Relaxed structures: HgZn6Te7

In HgZn6Te7, every Te atom was replaced by S or Se. Each began in the structure of HgZn6Te7, and the atoms and the lattice relaxed within its symmetry.

HgZn6Te7 (R3m), relaxed in HSE06 (VASP):
{"group": "R3m", "cell": {"a": 4.383, "c": 75.298}, "sites": [["Hg", "3a", 0, 0, 0.3579], ["Te", "3a", 0, 0, 0.1087], ["Te", "3a", 0, 0, 0.2492], ["Te", "3a", 0, 0, 0.3952], ["Te", "3a", 0, 0, 0.5357], ["Te", "3a", 0, 0, 0.676], ["Te", "3a", 0, 0, 0.8222], ["Te", "3a", 0, 0, 0.9627], ["Zn", "3a", 0, 0, 0.0733], ["Zn", "3a", 0, 0, 0.2138], ["Zn", "3a", 0, 0, 0.5003], ["Zn", "3a", 0, 0, 0.6408], ["Zn", "3a", 0, 0, 0.7868], ["Zn", "3a", 0, 0, 0.9274]]}

HgZn6S7 (R3m), relaxed in HSE06 (VASP):
{"group": "R3m", "cell": {"a": 3.876, "c": 66.952}, "sites": [["Hg", "3a", 0, 0, 0.6415], ["S", "3a", 0, 0, 0.0381], ["S", "3a", 0, 0, 0.1776], ["S", "3a", 0, 0, 0.3251], ["S", "3a", 0, 0, 0.4644], ["S", "3a", 0, 0, 0.6039], ["S", "3a", 0, 0, 0.7513], ["S", "3a", 0, 0, 0.8907], ["Zn", "3a", 0, 0, 0.0731], ["Zn", "3a", 0, 0, 0.2126], ["Zn", "3a", 0, 0, 0.3601], ["Zn", "3a", 0, 0, 0.4995], ["Zn", "3a", 0, 0, 0.7863], ["Zn", "3a", 0, 0, 0.9258]]}
